Relaxed structures: Mo6IrPt

In Mo6IrPt, every Pt atom was replaced by Al or Cu. Each began in the structure of Mo6IrPt, and the atoms and the lattice relaxed within its symmetry.

Mo6IrPt (P4/mmm), relaxed in PBEsol (our DFT code):
{"group": "P4/mmm", "cell": {"a": 3.922, "c": 7.825}, "sites": [["Ir", "1b", 0, 0, 0.5], ["Mo", "1c", 0.5, 0.5, 0], ["Mo", "1d", 0.5, 0.5, 0.5], ["Mo", "4i", 0, 0.5, 0.252], ["Pt", "1a", 0, 0, 0]]}

Mo6IrPt (P4/mmm), relaxed in LDA (Quantum ESPRESSO):
{"group": "P4/mmm", "cell": {"a": 3.898, "c": 7.774}, "sites": [["Ir", "1b", 0, 0, 0.5], ["Mo", "1c", 0.5, 0.5, 0], ["Mo", "1d", 0.5, 0.5, 0.5], ["Mo", "4i", 0, 0.5, 0.2517], ["Pt", "1a", 0, 0, 0]]}

Mo6IrAl (P4/mmm), relaxed in PBEsol (our DFT code):
{"group": "P4/mmm", "cell": {"a": 4.234, "c": 6.691}, "sites": [["Al", "1a", 0, 0, 0], ["Ir", "1b", 0, 0, 0.5], ["Mo", "1c", 0.5, 0.5, 0], ["Mo", "1d", 0.5, 0.5, 0.5], ["Mo", "4i", 0, 0.5, 0.2488]]}

Mo6IrAl (P4/mmm), relaxed in LDA (Quantum ESPRESSO):
{"group": "P4/mmm", "cell": {"a": 4.204, "c": 6.658}, "sites": [["Al", "1a", 0, 0, 0], ["Ir", "1b", 0, 0, 0.5], ["Mo", "1c", 0.5, 0.5, 0], ["Mo", "1d", 0.5, 0.5, 0.5], ["Mo", "4i", 0, 0.5, 0.2483]]}

Mo6IrCu (P4/mmm), relaxed in r2SCAN (our DFT code):
{"group": "P4/mmm", "cell": {"a": 3.916, "c": 7.774}, "sites": [["Cu", "1a", 0, 0, 0], ["Ir", "1b", 0, 0, 0.5], ["Mo", "1c", 0.5, 0.5, 0], ["Mo", "1d", 0.5, 0.5, 0.5], ["Mo", "4i", 0, 0.5, 0.2456]]}

Mo6IrCu (P4/mmm), relaxed in PBEsol (our DFT code):
{"group": "P4/mmm", "cell": {"a": 3.891, "c": 7.738}, "sites": [["Cu", "1a", 0, 0, 0], ["Ir", "1b", 0, 0, 0.5], ["Mo", "1c", 0.5, 0.5, 0], ["Mo", "1d", 0.5, 0.5, 0.5], ["Mo", "4i", 0, 0.5, 0.2455]]}

Mo6IrCu (P4/mmm), relaxed in LDA (Quantum ESPRESSO):
{"group": "P4/mmm", "cell": {"a": 3.866, "c": 7.677}, "sites": [["Cu", "1a", 0, 0, 0], ["Ir", "1b", 0, 0, 0.5], ["Mo", "1c", 0.5, 0.5, 0], ["Mo", "1d", 0.5, 0.5, 0.5], ["Mo", "4i", 0, 0.5, 0.245]]}
